Tetragonal Ga2Al4P3As3 from first principles

This crystal was derived from Ga2Al4P3Sb3 (P-4m2; itself made from AlSb by substitution) by replacing Sb by As.

Method
We optimised the atoms and lattice with plane-wave r2SCAN in our DFT code, keeping the symmetry. We then ran the hybrid HSE06 (VASP) on the result.

Computing times, on virtual CPUs of a shared AMD EPYC server
Method | k-points | One run
r2SCAN (our DFT code) | 6×6×2 | 55 s on 1 CPU
M06-2X (VASP) | 3×3×1 | not given
HSE06 (VASP) | 3×3×1 | not given
One run is the wall time to compute the 12-atom cell from scratch, at fixed geometry with those k-points, plus any analysis of its bands, orbitals and charges, which differs between methods.

The formation energy's elemental references include orthorhombic P. For the thermal conductivity, force constants were fitted to randomly displaced supercells, with k-meshes of their own, for the phonons' Boltzmann equation with three-phonon, four-phonon and isotope scattering. The crystal is perfect, ordered and at its 0 K volume, and conduction and scattering by electrons are left out. With r2SCAN or PBEsol, half of about 90 measured crystals came within a fifth and nine in ten within a factor of 2, not counting the softest and most anharmonic, for which no value is given. A random alloy can conduct several times less than an ordered one, and tens of times less if its masses differ widely. A learned potential lacks long-range dipole forces, and is typically 10 to 25% from DFT.

Structure
data_Ga2Al4P3As3
_symmetry_space_group_name_H-M 'P-4m2'
_symmetry_Int_Tables_number 115
_cell_length_a 3.941
_cell_length_b 3.941
_cell_length_c 16.696
_cell_angle_alpha 90
_cell_angle_beta 90
_cell_angle_gamma 90
loop_
_atom_site_label
_atom_site_fract_x
_atom_site_fract_y
_atom_site_fract_z
Al1 0.5 0 0.2522
Al2 0 0.5 0.4138
P1 0.5 0.5 0
P2 0.5 0.5 0.333
Ga1 0 0.5 0.0801
As1 0 0 0.1662
As2 0 0 0.5

Properties
Property | r2SCAN | HSE06
Band gap (eV) | 1.52 | 1.89
Formation energy (eV/atom) | −0.615 | n/a
Volume per atom (Å³) | 21.61 | n/a
Mean lattice thermal conductivity at 300 K (W/(m K)) | 37.7 | n/a

In r2SCAN the gap is indirect; the valence edge is mainly As p and P p; the conduction edge is mainly Al p and As s. M06-2X typically makes a semiconductor's gap 2.3 eV too wide. The hybrid M06-2X in the program VASP disagrees on the band gap, giving 3.88 eV. SOGGA in the program VASP disagrees on the formation energy, giving −0.374 eV/atom.

Stability
At 0 K, r2SCAN finds no imaginary vibration at the zone centre.